Relaxed structures: BaSiSe3

Films of BaSiSe3 with (001) faces were cut to different thicknesses. Each has the bulk's composition, and bare surfaces. Indices refer to the conventional cell of the ordered crystal (C2/m). The in-plane lattice was held at the bulk's, and all atoms relaxed.

The (001) surface of BaSiSe3 (C2/m), 5.3 Å film, relaxed in HSE06:
10
Lattice="7.4386 -0.1069 0 -1.3778 7.3107 0 0 0 15.5973" pbc="T T F"
Se 0.108 2.54 6.406
Se 3.577 6.662 6.406
Se 3.756 2.992 6.545
Ba 0.05 6.11 6.808
Si 1.837 2.631 7.799
Si 3.783 4.944 7.799
Ba 5.57 1.465 8.789
Se 1.864 4.583 9.052
Se 2.043 0.913 9.191
Se 5.511 5.035 9.191

The (001) surface of BaSiSe3 (C2/m), 5.3 Å film, relaxed in PBEsol:
10
Lattice="7.2624 -0.0008 0 -1.243 7.1552 0 0 0 15.5973" pbc="T T F"
Se 0.109 2.452 6.384
Se 3.622 6.627 6.384
Se 3.777 2.932 6.578
Ba 0.046 6.071 6.757
Si 1.825 2.602 7.799
Si 3.768 4.911 7.799
Ba 5.548 1.442 8.84
Se 1.817 4.581 9.019
Se 1.972 0.885 9.213
Se 5.484 5.06 9.213

The (001) surface of BaSiSe3 (C2/m), 5.3 Å film, relaxed in r2SCAN:
10
Lattice="7.4171 -0.0644 0 -1.3322 7.2968 0 0 0 15.5973" pbc="T T F"
Se 0.129 2.517 6.392
Se 3.627 6.674 6.392
Se 3.79 2.987 6.569
Ba 0.031 6.149 6.778
Si 1.847 2.64 7.799
Si 3.8 4.961 7.799
Ba 5.616 1.451 8.82
Se 1.857 4.614 9.028
Se 2.02 0.926 9.206
Se 5.518 5.083 9.206

The (001) surface of BaSiSe3 (C2/m), 10.7 Å film, relaxed in HSE06:
20
Lattice="7.4386 -0.1069 0 -1.3778 7.3107 0 0 0 20.9281" pbc="T T F"
Se 0.165 2.284 6.377
Se 3.839 6.651 6.377
Se 3.837 2.924 6.533
Ba -0.132 6.262 6.691
Si 1.885 2.576 7.724
Si 3.846 4.906 7.724
Se 1.845 4.599 8.847
Ba 5.589 1.449 8.98
Se 2.214 0.846 9.115
Se 5.606 4.878 9.115
Se -0.207 2.883 11.813
Se 3.185 6.915 11.813
Ba -0.19 6.312 11.948
Se 3.554 3.162 12.081
Si 1.553 2.855 13.204
Si 3.514 5.185 13.204
Ba 5.531 1.498 14.237
Se 1.563 4.837 14.395
Se 1.561 1.11 14.551
Se 5.234 5.476 14.551

The (001) surface of BaSiSe3 (C2/m), 10.7 Å film, relaxed in PBEsol:
20
Lattice="7.2624 -0.0008 0 -1.243 7.1552 0 0 0 20.9281" pbc="T T F"
Se 0.085 2.332 6.434
Se 3.736 6.672 6.434
Se 3.767 2.94 6.604
Ba -0.055 6.156 6.722
Si 1.809 2.597 7.794
Si 3.77 4.928 7.794
Se 1.787 4.606 8.968
Ba 5.468 1.509 9.058
Se 2.121 0.843 9.162
Se 5.552 4.92 9.162
Se -0.171 2.771 11.766
Se 3.259 6.849 11.766
Ba -0.087 6.183 11.87
Se 3.593 3.086 11.96
Si 1.611 2.763 13.134
Si 3.572 5.094 13.134
Ba 5.436 1.536 14.206
Se 1.614 4.751 14.324
Se 1.645 1.02 14.494
Se 5.296 5.359 14.494

The (001) surface of BaSiSe3 (C2/m), 10.7 Å film, relaxed in r2SCAN:
20
Lattice="7.4171 -0.0644 0 -1.3322 7.2968 0 0 0 20.9281" pbc="T T F"
Se 0.129 2.371 6.393
Se 3.771 6.7 6.393
Se 3.813 2.968 6.563
Ba -0.071 6.235 6.679
Si 1.852 2.616 7.748
Si 3.824 4.96 7.748
Se 1.839 4.629 8.91
Ba 5.571 1.488 9.019
Se 2.158 0.867 9.119
Se 5.6 4.958 9.119
Se -0.172 2.827 11.809
Se 3.27 6.918 11.809
Ba -0.143 6.297 11.909
Se 3.589 3.156 12.018
Si 1.604 2.825 13.18
Si 3.576 5.169 13.18
Ba 5.499 1.549 14.249
Se 1.615 4.817 14.365
Se 1.657 1.085 14.535
Se 5.299 5.414 14.535

The (001) surface of BaSiSe3 (C2/m), 16.0 Å film, relaxed in HSE06:
30
Lattice="7.4386 -0.1069 0 -1.3778 7.3107 0 0 0 26.2589" pbc="T T F"
Se 0.217 2.233 6.333
Se 3.898 6.608 6.333
Se 3.894 2.876 6.49
Ba -0.091 6.228 6.638
Si 1.939 2.53 7.675
Si 3.899 4.86 7.675
Se 1.889 4.562 8.784
Ba 5.65 1.398 8.955
Se 2.272 0.803 9.067
Se 5.659 4.828 9.067
Se -0.21 2.742 11.839
Se 3.323 6.941 11.839
Se 3.546 3.168 11.942
Ba -0.122 6.254 11.859
Si 1.598 2.795 13.129
Si 3.581 5.152 13.129
Se 1.632 4.778 14.317
Se 1.855 1.005 14.42
Ba 5.3 1.692 14.4
Se 5.388 5.204 14.42
Se -0.48 3.118 17.192
Se 2.907 7.144 17.192
Ba -0.472 6.549 17.303
Se 3.29 3.384 17.475
Si 1.279 3.086 18.584
Si 3.239 5.416 18.584
Ba 5.269 1.718 19.621
Se 1.285 5.071 19.769
Se 1.28 1.338 19.926
Se 4.961 5.714 19.926

The (001) surface of BaSiSe3 (C2/m), 16.0 Å film, relaxed in PBEsol:
30
Lattice="7.2624 -0.0008 0 -1.243 7.1552 0 0 0 26.2589" pbc="T T F"
Se 0.087 2.326 6.439
Se 3.743 6.671 6.439
Se 3.772 2.936 6.61
Ba -0.063 6.162 6.721
Si 1.812 2.595 7.796
Si 3.772 4.925 7.796
Se 1.782 4.61 8.959
Ba 5.476 1.502 9.074
Se 2.128 0.843 9.164
Se 5.553 4.914 9.164
Se -0.213 2.693 11.832
Ba -0.083 6.179 11.848
Se 3.33 6.903 11.832
Se 3.546 3.126 11.931
Si 1.594 2.758 13.129
Si 3.574 5.113 13.129
Se 1.622 4.745 14.328
Se 1.838 0.967 14.427
Ba 5.251 1.691 14.411
Se 5.381 5.178 14.427
Se -0.385 2.957 17.094
Se 3.04 7.028 17.094
Ba -0.308 6.369 17.185
Se 3.386 3.26 17.3
Si 1.396 2.945 18.463
Si 3.356 5.275 18.463
Ba 5.231 1.709 19.538
Se 1.396 4.935 19.649
Se 1.425 1.199 19.82
Se 5.081 5.545 19.82

The (001) surface of BaSiSe3 (C2/m), 16.0 Å film, relaxed in r2SCAN:
30
Lattice="7.4171 -0.0644 0 -1.3322 7.2968 0 0 0 26.2589" pbc="T T F"
Se 0.133 2.356 6.368
Se 3.786 6.698 6.368
Se 3.82 2.962 6.535
Ba -0.08 6.243 6.646
Si 1.859 2.61 7.717
Si 3.832 4.954 7.717
Se 1.837 4.63 8.869
Ba 5.581 1.481 9.01
Se 2.172 0.862 9.087
Se 5.607 4.945 9.087
Se -0.198 2.736 11.837
Ba -0.113 6.271 11.832
Se 3.355 6.96 11.837
Se 3.565 3.176 11.944
Si 1.607 2.799 13.129
Si 3.602 5.17 13.129
Se 1.644 4.793 14.315
Se 1.854 1.01 14.421
Ba 5.322 1.698 14.427
Se 5.407 5.233 14.421
Se -0.398 3.025 17.172
Ba -0.372 6.489 17.249
Se 3.037 7.107 17.172
Se 3.372 3.339 17.39
Si 1.378 3.015 18.542
Si 3.35 5.359 18.542
Ba 5.289 1.726 19.613
Se 1.389 5.008 19.724
Se 1.423 1.271 19.891
Se 5.076 5.613 19.891

The (001) surface of BaSiSe3 (C2/m), 21.3 Å film, relaxed in HSE06:
40
Lattice="7.4386 -0.1069 0 -1.3778 7.3107 0 0 0 31.5897" pbc="T T F"
Se 0.262 2.195 6.288
Se 3.943 6.57 6.288
Se 3.939 2.837 6.445
Ba -0.044 6.188 6.594
Si 1.985 2.492 7.63
Si 3.945 4.822 7.63
Se 1.935 4.523 8.741
Ba 5.695 1.36 8.91
Se 2.318 0.764 9.021
Se 5.705 4.79 9.021
Se -0.167 2.696 11.796
Ba -0.091 6.228 11.809
Se 3.376 6.907 11.796
Se 3.593 3.129 11.902
Si 1.642 2.758 13.082
Si 3.625 5.115 13.082
Se 1.663 4.752 14.256
Se 1.906 0.97 14.374
Ba 5.354 1.647 14.376
Se 5.432 5.16 14.374
Se -0.474 2.972 17.216
Ba -0.396 6.485 17.214
Se 3.051 7.162 17.216
Se 3.294 3.38 17.334
Si 1.333 3.017 18.507
Si 3.316 5.374 18.507
Se 1.365 5.003 19.688
Se 1.582 1.224 19.793
Ba 5.049 1.904 19.781
Se 5.125 5.436 19.793
Se 4.018 0.057 22.569
Se 6.692 3.235 22.569
Ba -0.737 6.772 22.679
Se 3.023 3.609 22.849
Si 1.013 3.31 23.96
Si 2.973 5.64 23.96
Ba 5.001 1.944 24.996
Se 1.019 5.295 25.144
Se 1.015 1.562 25.301
Se 4.695 5.937 25.301

The (001) surface of BaSiSe3 (C2/m), 21.3 Å film, relaxed in PBEsol:
40
Lattice="7.2624 -0.0008 0 -1.243 7.1552 0 0 0 31.5897" pbc="T T F"
Se 0.088 2.325 6.441
Se 3.744 6.67 6.441
Se 3.773 2.935 6.611
Ba -0.059 6.159 6.722
Si 1.814 2.594 7.797
Si 3.774 4.924 7.797
Se 1.785 4.608 8.962
Ba 5.477 1.502 9.075
Se 2.13 0.841 9.165
Se 5.556 4.912 9.165
Se -0.213 2.686 11.836
Ba -0.091 6.186 11.848
Se 3.337 6.905 11.836
Se 3.549 3.123 11.936
Si 1.595 2.758 13.13
Si 3.575 5.111 13.13
Se 1.615 4.751 14.318
Se 1.846 0.969 14.429
Ba 5.258 1.686 14.426
Se 5.38 5.17 14.429
Se -0.425 2.879 17.161
Ba -0.302 6.364 17.164
Se 3.11 7.081 17.161
Se 3.341 3.299 17.271
Si 1.38 2.939 18.46
Si 3.36 5.292 18.46
Ba 5.046 1.864 19.742
Se 1.406 4.927 19.654
Se 1.618 1.145 19.754
Se 5.168 5.364 19.754
Se 4.068 0.054 22.425
Se 6.662 3.137 22.425
Ba -0.521 6.548 22.515
Se 3.171 3.442 22.628
Si 1.181 3.126 23.793
Si 3.141 5.456 23.793
Ba 5.014 1.891 24.867
Se 1.182 5.115 24.979
Se 1.211 1.38 25.149
Se 4.867 5.725 25.149

The (001) surface of BaSiSe3 (C2/m), 21.3 Å film, relaxed in r2SCAN:
40
Lattice="7.4171 -0.0644 0 -1.3322 7.2968 0 0 0 31.5897" pbc="T T F"
Se 0.131 2.358 6.337
Se 3.784 6.7 6.337
Se 3.818 2.964 6.503
Ba -0.081 6.244 6.615
Si 1.857 2.612 7.686
Si 3.829 4.956 7.686
Se 1.836 4.632 8.839
Ba 5.578 1.483 8.98
Se 2.171 0.864 9.056
Se 5.605 4.946 9.056
Se -0.198 2.729 11.811
Ba -0.118 6.275 11.798
Se 3.362 6.961 11.811
Se 3.568 3.174 11.915
Si 1.609 2.797 13.097
Si 3.604 5.168 13.097
Se 1.639 4.797 14.276
Se 1.863 1.009 14.388
Ba 5.331 1.691 14.416
Se 5.41 5.224 14.388
Se -0.42 2.929 17.201
Ba -0.34 6.462 17.174
Se 3.127 7.145 17.201
Se 3.351 3.356 17.313
Si 1.386 2.985 18.492
Si 3.381 5.356 18.492
Se 1.422 4.98 19.674
Se 1.628 1.192 19.779
Ba 5.108 1.878 19.791
Se 5.189 5.424 19.779
Se 4.152 -0.007 22.534
Se 6.802 3.143 22.534
Ba -0.588 6.671 22.61
Se 3.155 3.522 22.751
Si 1.161 3.197 23.903
Si 3.133 5.542 23.903
Ba 5.072 1.909 24.975
Se 1.172 5.19 25.086
Se 1.206 1.453 25.253
Se 4.859 5.795 25.253
